Computed properties of SnMoTe4 (Pmmn)

SnMoTe4 was built from ZrMoS4 (Pmmn; itself made from MoS2 by substitution) by replacing S by Te, then replacing Zr by Sn.

How was it computed?
r2SCAN+rVV10: meta-GGA DFT (our DFT code), gave the structure
HSE06: hybrid DFT (our DFT code), at the r2SCAN+rVV10 geometry
rVV10: plane-wave DFT (our DFT code), relaxed for itself
SCAN+rVV10: meta-GGA DFT (VASP), relaxed for itself

Computing times, on virtual CPUs of a shared AMD EPYC server
Method | k-points | One run
r2SCAN+rVV10 (our DFT code) | 8×2×5 | 93 s on 2 CPUs
rVV10 (our DFT code) | 8×2×5 | 99 s on 1 CPU
r2SCAN (our DFT code) | 8×2×5 | 2 min on 2 CPUs
SCAN+rVV10 (VASP) | 8×2×5 | not given
HSE06 (our DFT code) | 8×2×5 | 4.8 min on 8 CPUs
One run is the wall time to compute the 12-atom cell from scratch, at fixed geometry with those k-points, plus any analysis of its bands, orbitals and charges, which differs between methods.

HSE06 tends to make a metal's bands too wide and its moments too large, so a GGA is often nearer to measurement. SCAN+rVV10 is the meta-GGA SCAN with nonlocal correlation for dispersion forces. The density of states is a broadened average over interpolated bands, and can be 20% or more from the value at the Fermi level itself.

Where are the atoms?
Orthorhombic, Pmmn (No. 59, origin choice 1), with a = 3.704 Å, b = 13.112 Å, c = 7.165 Å
Te 4e (0, 0.1380, 0.122), 4e (0, 0.3685, 0.447)
Sn 2b (0, 1/2, 0.098)
Mo 2a (0, 0, 0.405)

What is known of its stability?
At 0 K, r2SCAN+rVV10 finds no imaginary vibration at the zone centre.

What does the calculation predict?
Property | r2SCAN+rVV10 | HSE06 | rVV10 | SCAN+rVV10
Formation energy (eV/atom) | −0.038 | n/a | 0.011 | 0.018
Volume per atom (Å³) | 29.00 | n/a | 30.52 | 28.71
Bulk modulus (GPa) | n/a | n/a | 35 | n/a
Density of states within 0.4 eV of E_F (states/eV per atom) | 0.55 | 0.43 | 0.67 | 0.56
Shear modulus (GPa) | n/a | n/a | 14 | n/a
Highest phonon at Γ (cm⁻¹) | 221 | n/a | 202 | n/a

It has no band gap in r2SCAN+rVV10, and the states at the Fermi level are mainly Te p and Mo d. It has none in HSE06 either.